Crystal record: VPdSi (Pnma)

This crystal was derived from TiPdSi (Pnma) by replacing Ti by V.

How was it computed?
The geometry is from PBEsol (420 eV cutoff) under symmetry constraints. Values from the hybrid HSE03, the machine-learned potential MACE-MPA-0 and r2SCAN follow a separate relaxation.

Computing times, on virtual CPUs of a shared AMD EPYC server
Method | k-points | One run
PBEsol | 5×8×4 | 79 s on 1 CPU
r2SCAN | 5×8×4 | 92 s on 1 CPU
HSE03 | 5×8×4 | 2.5 min on 8 CPUs
MACE-MPA-0 | n/a | under 1 s on 1 CPU
One run is the wall time to compute the 12-atom cell from scratch, at fixed geometry with those k-points, plus any analysis of its bands, orbitals and charges, which differs between methods.

PBEsol: This metal's shear constants change too much with the k-mesh or smearing to give. HSE03 tends to make a metal's bands too wide and its moments too large, so a GGA is often nearer to measurement. HSE03 is the screened hybrid HSE with about the range that was first printed for it, which is shorter than HSE06's. The density of states is a broadened average over interpolated bands, and can be 20% or more from the value at the Fermi level itself. Bulk VPdSi was computed with parallel spins. At its relaxed geometry under PBEsol, the lower of two antiparallel starts ends within 15 meV per magnetic atom, so the true order is left open.

What does the calculation predict?
Property | PBEsol | HSE03 | MACE-MPA-0 | r2SCAN
Formation energy (eV/atom) | −0.553 | n/a | −0.539 | n/a
Spin moment per atom (μB) | 0.17 | 0.69 | n/a | 0.36
Volume per atom (Å³) | 13.62 | n/a | 13.79 | n/a
Bulk modulus (GPa) | 184 | n/a | 186 | n/a
Density of states within 0.4 eV of E_F (states/eV per atom) | 0.85 | 0.45 | n/a | 0.58
Highest phonon at Γ (cm⁻¹) | 430 | n/a | 358 | n/a

It has no band gap in PBEsol, and the states at the Fermi level are mainly V d. It has none in HSE03 either.

What is known of its stability?
At 0 K, MACE-MPA-0 finds no imaginary vibration in a supercell of 48 atoms.

Where are the atoms?
data_VPdSi
_symmetry_space_group_name_H-M 'Pnma'
_symmetry_Int_Tables_number 62
_cell_length_a 6.056
_cell_length_b 3.728
_cell_length_c 7.237
_cell_angle_alpha 90
_cell_angle_beta 90
_cell_angle_gamma 90
loop_
_atom_site_label
_atom_site_fract_x
_atom_site_fract_y
_atom_site_fract_z
Si1 0.2492 0.25 0.1249
V1 0.031 0.25 0.8271
Pd1 0.1485 0.25 0.4375